Relaxed structures: Ga3Al2As3Sb2

Hydrostatic pressure was applied to Ga3Al2As3Sb2. The atoms and the lattice relaxed at each pressure.

Ga3Al2As3Sb2 (I-4m2), relaxed in PBEsol (SIESTA):
{"group": "I-4m2", "cell": {"a": 4.175, "c": 29.416}, "sites": [["Al", "4e", 0, 0, 0.2028], ["As", "2d", 0, 0.5, 0.75], ["As", "4f", 0, 0.5, 0.547], ["Ga", "2a", 0, 0, 0], ["Ga", "4e", 0, 0, 0.4059], ["Sb", "4f", 0, 0.5, 0.1481]]}

Ga3Al2As3Sb2 (I-4m2), at 1.5 GPa, relaxed in PBE (VASP):
{"group": "I-4m2", "cell": {"a": 4.168, "c": 29.367}, "sites": [["Al", "4e", 0, 0, 0.2969], ["As", "2c", 0, 0.5, 0.25], ["As", "4f", 0, 0.5, 0.047], ["Ga", "2b", 0, 0, 0.5], ["Ga", "4e", 0, 0, 0.0941], ["Sb", "4f", 0, 0.5, 0.6484]]}

Ga3Al2As3Sb2 (I-4m2), at 1.5 GPa, relaxed in PBEsol (SIESTA):
{"group": "I-4m2", "cell": {"a": 4.143, "c": 29.191}, "sites": [["Al", "4e", 0, 0, 0.2028], ["As", "2d", 0, 0.5, 0.75], ["As", "4f", 0, 0.5, 0.5469], ["Ga", "2a", 0, 0, 0], ["Ga", "4e", 0, 0, 0.406], ["Sb", "4f", 0, 0.5, 0.1481]]}

Ga3Al2As3Sb2 (I-4m2), at 3 GPa, relaxed in PBE (VASP):
{"group": "I-4m2", "cell": {"a": 4.137, "c": 29.144}, "sites": [["Al", "4e", 0, 0, 0.2031], ["As", "2d", 0, 0.5, 0.75], ["As", "4f", 0, 0.5, 0.547], ["Ga", "2a", 0, 0, 0], ["Ga", "4e", 0, 0, 0.406], ["Sb", "4f", 0, 0.5, 0.1484]]}

Ga3Al2As3Sb2 (I-4m2), at 3 GPa, relaxed in PBEsol (SIESTA):
{"group": "I-4m2", "cell": {"a": 4.115, "c": 28.983}, "sites": [["Al", "4e", 0, 0, 0.2971], ["As", "2c", 0, 0.5, 0.25], ["As", "4f", 0, 0.5, 0.0469], ["Ga", "2b", 0, 0, 0.5], ["Ga", "4e", 0, 0, 0.0939], ["Sb", "4f", 0, 0.5, 0.648]]}

Ga3Al2As3Sb2 (I-4m2), at 6 GPa, relaxed in PBE (VASP):
{"group": "I-4m2", "cell": {"a": 4.082, "c": 28.757}, "sites": [["Al", "4e", 0, 0, 0.2968], ["As", "2c", 0, 0.5, 0.25], ["As", "4f", 0, 0.5, 0.0469], ["Ga", "2b", 0, 0, 0.5], ["Ga", "4e", 0, 0, 0.0938], ["Sb", "4f", 0, 0.5, 0.6483]]}

Ga3Al2As3Sb2 (I-4m2), at 6 GPa, relaxed in PBEsol (SIESTA):
{"group": "I-4m2", "cell": {"a": 4.064, "c": 28.621}, "sites": [["Al", "4e", 0, 0, 0.2029], ["As", "2d", 0, 0.5, 0.75], ["As", "4f", 0, 0.5, 0.5468], ["Ga", "2a", 0, 0, 0], ["Ga", "4e", 0, 0, 0.4063], ["Sb", "4f", 0, 0.5, 0.148]]}
